Relaxed structures: Sc6Ga2O

One point defect at a time was put into Sc6Ga2O: O vacancy; Sc vacancy; Ga-on-Sc antisite. The perfect cell has 36 atoms. Its lattice was held, and the atoms relaxed.

Sc6Ga2O (Fm-3m), relaxed in r2SCAN+D3(BJ):
{"group": "Fm-3m", "cell": {"a": 8.685}, "sites": [["Ga", "8c", 0.25, 0.25, 0.25], ["O", "4a", 0, 0, 0], ["Sc", "24e", 0, 0, 0.2491]]}

A neutral O vacancy in Sc6Ga2O (Fm-3m), 36-atom cell, relaxed in r2SCAN:
{"group": "Pm-3m", "cell": {"a": 8.74}, "sites": [["Ga", "8g", 0.251, 0.251, 0.251], ["O", "3c", 0, 0.5, 0.5], ["Sc", "6e", 0, 0, 0.2476], ["Sc", "6f", 0.2488, 0.5, 0.5], ["Sc", "12h", 0, 0.2504, 0.5]]}

A neutral O vacancy in Sc6Ga2O (Fm-3m), 36-atom cell, relaxed in PBEsol:
{"group": "Pm-3m", "cell": {"a": 8.656}, "sites": [["Ga", "8g", 0.2508, 0.2508, 0.2508], ["O", "3c", 0, 0.5, 0.5], ["Sc", "6e", 0, 0, 0.2474], ["Sc", "6f", 0.2487, 0.5, 0.5], ["Sc", "12h", 0, 0.2504, 0.5]]}

A neutral O vacancy in Sc6Ga2O (Fm-3m), 36-atom cell, relaxed in r2SCAN+D3(BJ):
{"group": "Pm-3m", "cell": {"a": 8.685}, "sites": [["Ga", "8g", 0.2509, 0.2509, 0.2509], ["O", "3c", 0, 0.5, 0.5], ["Sc", "6e", 0, 0, 0.2474], ["Sc", "6f", 0.2491, 0.5, 0.5], ["Sc", "12h", 0, 0.2499, 0.5]]}

A neutral Sc vacancy in Sc6Ga2O (Fm-3m), 36-atom cell, relaxed in r2SCAN:
{"group": "P4mm", "cell": {"a": 8.74, "c": 8.74}, "sites": [["Ga", "4d", 0.2427, 0.2427, 0.7504], ["Ga", "4d", 0.2524, 0.2524, 0.2502], ["O", "1a", 0, 0, 0.0009], ["O", "1b", 0.5, 0.5, 0.0081], ["O", "2c", 0, 0.5, 0.4956], ["Sc", "1a", 0, 0, 0.2507], ["Sc", "1a", 0, 0, 0.7508], ["Sc", "1b", 0.5, 0.5, 0.2561], ["Sc", "2c", 0, 0.5, 0.2474], ["Sc", "2c", 0, 0.5, 0.7485], ["Sc", "4e", 0, 0.2498, 0.0001], ["Sc", "4e", 0, 0.2519, 0.5002], ["Sc", "4f", 0.2516, 0.5, 0.5165], ["Sc", "4f", 0.2583, 0.5, 0.9825]]}

A neutral Sc vacancy in Sc6Ga2O (Fm-3m), 36-atom cell, relaxed in PBEsol:
{"group": "P4mm", "cell": {"a": 8.656, "c": 8.656}, "sites": [["Ga", "4d", 0.2428, 0.2428, 0.7508], ["Ga", "4d", 0.2526, 0.2526, 0.2502], ["O", "1a", 0, 0, 0.0007], ["O", "1b", 0.5, 0.5, 0.0032], ["O", "2c", 0, 0.5, 0.4962], ["Sc", "1a", 0, 0, 0.2501], ["Sc", "1a", 0, 0, 0.7513], ["Sc", "1b", 0.5, 0.5, 0.2543], ["Sc", "2c", 0, 0.5, 0.2488], ["Sc", "2c", 0, 0.5, 0.7473], ["Sc", "4e", 0, 0.2496, 0.0002], ["Sc", "4e", 0, 0.2519, 0.4997], ["Sc", "4f", 0.2515, 0.5, 0.5158], ["Sc", "4f", 0.2578, 0.5, 0.9843]]}

A neutral Sc vacancy in Sc6Ga2O (Fm-3m), 36-atom cell, relaxed in r2SCAN+D3(BJ):
{"group": "P4mm", "cell": {"a": 8.685, "c": 8.685}, "sites": [["Ga", "4d", 0.2429, 0.2429, 0.7504], ["Ga", "4d", 0.2526, 0.2526, 0.2501], ["O", "1a", 0, 0, 0.0008], ["O", "1b", 0.5, 0.5, 0.0071], ["O", "2c", 0, 0.5, 0.4955], ["Sc", "1a", 0, 0, 0.2511], ["Sc", "1a", 0, 0, 0.7504], ["Sc", "1b", 0.5, 0.5, 0.256], ["Sc", "2c", 0, 0.5, 0.2471], ["Sc", "2c", 0, 0.5, 0.7487], ["Sc", "4e", 0, 0.2502, 0.0004], ["Sc", "4e", 0, 0.2516, 0.5], ["Sc", "4f", 0.2522, 0.5, 0.517], ["Sc", "4f", 0.258, 0.5, 0.9822]]}

A neutral Ga-on-Sc antisite in Sc6Ga2O (Fm-3m), 36-atom cell, relaxed in r2SCAN:
{"group": "P4mm", "cell": {"a": 8.74, "c": 8.74}, "sites": [["Ga", "1b", 0.5, 0.5, 0.7233], ["Ga", "4d", 0.2431, 0.2431, 0.7507], ["Ga", "4d", 0.2505, 0.2505, 0.2512], ["O", "1a", 0, 0, 0.0033], ["O", "1b", 0.5, 0.5, 0.0391], ["O", "2c", 0, 0.5, 0.4934], ["Sc", "1a", 0, 0, 0.2492], ["Sc", "1a", 0, 0, 0.7538], ["Sc", "1b", 0.5, 0.5, 0.2646], ["Sc", "2c", 0, 0.5, 0.2478], ["Sc", "2c", 0, 0.5, 0.7454], ["Sc", "4e", 0, 0.2509, 0.501], ["Sc", "4e", 0, 0.2523, 0.9971], ["Sc", "4f", 0.2512, 0.5, 0.5166], ["Sc", "4f", 0.2596, 0.5, 0.9818]]}

A neutral Ga-on-Sc antisite in Sc6Ga2O (Fm-3m), 36-atom cell, relaxed in PBEsol:
{"group": "P4mm", "cell": {"a": 8.656, "c": 8.656}, "sites": [["Ga", "1b", 0.5, 0.5, 0.7191], ["Ga", "4d", 0.2443, 0.2443, 0.7519], ["Ga", "4d", 0.2513, 0.2513, 0.2509], ["O", "1a", 0, 0, 0.0028], ["O", "1b", 0.5, 0.5, 0.0238], ["O", "2c", 0, 0.5, 0.4947], ["Sc", "1a", 0, 0, 0.2494], ["Sc", "1a", 0, 0, 0.7536], ["Sc", "1b", 0.5, 0.5, 0.2595], ["Sc", "2c", 0, 0.5, 0.2493], ["Sc", "2c", 0, 0.5, 0.7458], ["Sc", "4e", 0, 0.2511, 0.998], ["Sc", "4e", 0, 0.2512, 0.5013], ["Sc", "4f", 0.2502, 0.5, 0.5145], ["Sc", "4f", 0.2566, 0.5, 0.9864]]}

A neutral Ga-on-Sc antisite in Sc6Ga2O (Fm-3m), 36-atom cell, relaxed in r2SCAN+D3(BJ):
{"group": "P4mm", "cell": {"a": 8.685, "c": 8.685}, "sites": [["Ga", "1b", 0.5, 0.5, 0.7231], ["Ga", "4d", 0.2434, 0.2434, 0.7509], ["Ga", "4d", 0.2507, 0.2507, 0.251], ["O", "1a", 0, 0, 0.0033], ["O", "1b", 0.5, 0.5, 0.0371], ["O", "2c", 0, 0.5, 0.4934], ["Sc", "1a", 0, 0, 0.2497], ["Sc", "1a", 0, 0, 0.7534], ["Sc", "1b", 0.5, 0.5, 0.2644], ["Sc", "2c", 0, 0.5, 0.2475], ["Sc", "2c", 0, 0.5, 0.7457], ["Sc", "4e", 0, 0.2506, 0.5009], ["Sc", "4e", 0, 0.2526, 0.9972], ["Sc", "4f", 0.2515, 0.5, 0.5163], ["Sc", "4f", 0.2588, 0.5, 0.9826]]}
